AgInC4P2N2 (Cmm2)

This crystal was built from AgBC4N4 (P-43m) by replacing 50% of the N by P in an ordered pattern, then replacing B by In.

We optimised the atoms and lattice with plane-wave PBEsol in our DFT code, keeping the symmetry. We then ran the hybrid HSE06 (our DFT code) on the result. For comparison we relaxed it with the machine-learned potential PET-OMAD-S.

Computing times, on virtual CPUs of a shared AMD EPYC server
Method | k-points | One run
PBEsol (our DFT code) | 4×4×4 | 44 s on 1 CPU
r2SCAN (our DFT code) | 4×4×4 | 38 s on 1 CPU
HSE06 (our DFT code) | 2×2×2 | 32 s on 1 CPU
DD-PBE0 (our DFT code) | 2×2×2 | 41 s on 1 CPU
PET-OMAD-S | n/a | under 1 s on 1 CPU
One run is the wall time to compute the 10-atom cell from scratch, at fixed geometry with those k-points, plus any analysis of its bands, orbitals and charges, which differs between methods. One run of DD-PBE0 (our DFT code) leaves out the run for its permittivity.

A machine-learned potential finds that this structure, once disturbed, distorts and gains at least 7 meV per atom. The formation energy's elemental references include diamond-cubic C and orthorhombic P.

The crystal is orthorhombic (Cmm2). Its primitive cell in POSCAR format:
AgInC4P2N2
1.0
6.6559 0 0
0 6.703 0.4683
0 0.4683 6.703
In C P N Ag
1 4 2 2 1
Direct
0.4895 0.5 0.5
0.3233 0.3224 0.3224
0.3233 0.6776 0.6776
0.6938 0.6939 0.3061
0.6938 0.3061 0.6939
0.198 0.1931 0.1931
0.198 0.8069 0.8069
0.7978 0.7994 0.2006
0.7978 0.2006 0.7994
0.9848 0 0

At 0 K, PBEsol finds a vibration that is very soft or unstable. In PBEsol it is unstable against its elements.

Property | PBEsol | HSE06 | PET-OMAD-S
Band gap (eV) | 3.28 | 4.36 | n/a
Formation energy (eV/atom) | 0.917 | n/a | 0.930
Volume per atom (Å³) | 29.76 | n/a | 30.02
Bulk modulus (GPa) | n/a | n/a | 26

In PBEsol the gap is direct; the valence edge is mainly C p and P p; the conduction edge is mainly P p and C p. The hybrid DD-PBE0 in our DFT code disagrees on the band gap, giving 6.04 eV. OFR2 in the program VASP has no result, as it failed a test of convergence.